Relaxed structures: Ga2CO

In Ga2CO, one C atom in 9 was replaced by N or P. All runs used one cell of 36 atoms, in which the atoms and the lattice relaxed.

N substituting for C in Ga2CO (P3m1), 1 in 9, relaxed in PBEsol (VASP):
{"group": "R3m", "cell": {"a": 9.914, "c": 15.604}, "sites": [["C", "3a", 0, 0, 0.5757], ["C", "3a", 0, 0, 0.9078], ["C", "18c", 0.0006, 0.3352, 0.9072], ["Ga", "3a", 0, 0, 0.1128], ["Ga", "3a", 0, 0, 0.4525], ["Ga", "3a", 0, 0, 0.7838], ["Ga", "9b", 0.2214, 0.4429, 0.9343], ["Ga", "9b", 0.2215, 0.1108, 0.6021], ["Ga", "9b", 0.2222, 0.1111, 0.934], ["Ga", "18c", 0.0003, 0.3319, 0.4498], ["N", "3a", 0, 0, 0.236], ["O", "9b", 0.2169, 0.1084, 0.401], ["O", "9b", 0.2187, 0.1093, 0.0714], ["O", "9b", 0.2218, 0.4436, 0.4037]]}

P substituting for C in Ga2CO (P3m1), 1 in 9, relaxed in PBEsol (VASP):
{"group": "R3m", "cell": {"a": 10.09, "c": 15.789}, "sites": [["C", "3a", 0, 0, 0.231], ["C", "3a", 0, 0, 0.5777], ["C", "18c", 0.0018, 0.3378, 0.9036], ["Ga", "3a", 0, 0, 0.1091], ["Ga", "3a", 0, 0, 0.4515], ["Ga", "3a", 0, 0, 0.7749], ["Ga", "9b", 0.2032, 0.4065, 0.61], ["Ga", "9b", 0.2198, 0.4396, 0.2691], ["Ga", "9b", 0.2217, 0.1109, 0.2648], ["Ga", "18c", 0.0008, 0.3416, 0.115], ["O", "9b", 0.1904, 0.3807, 0.7355], ["O", "9b", 0.2008, 0.4016, 0.3964], ["O", "9b", 0.218, 0.109, 0.4014], ["P", "3a", 0, 0, 0.9628]]}
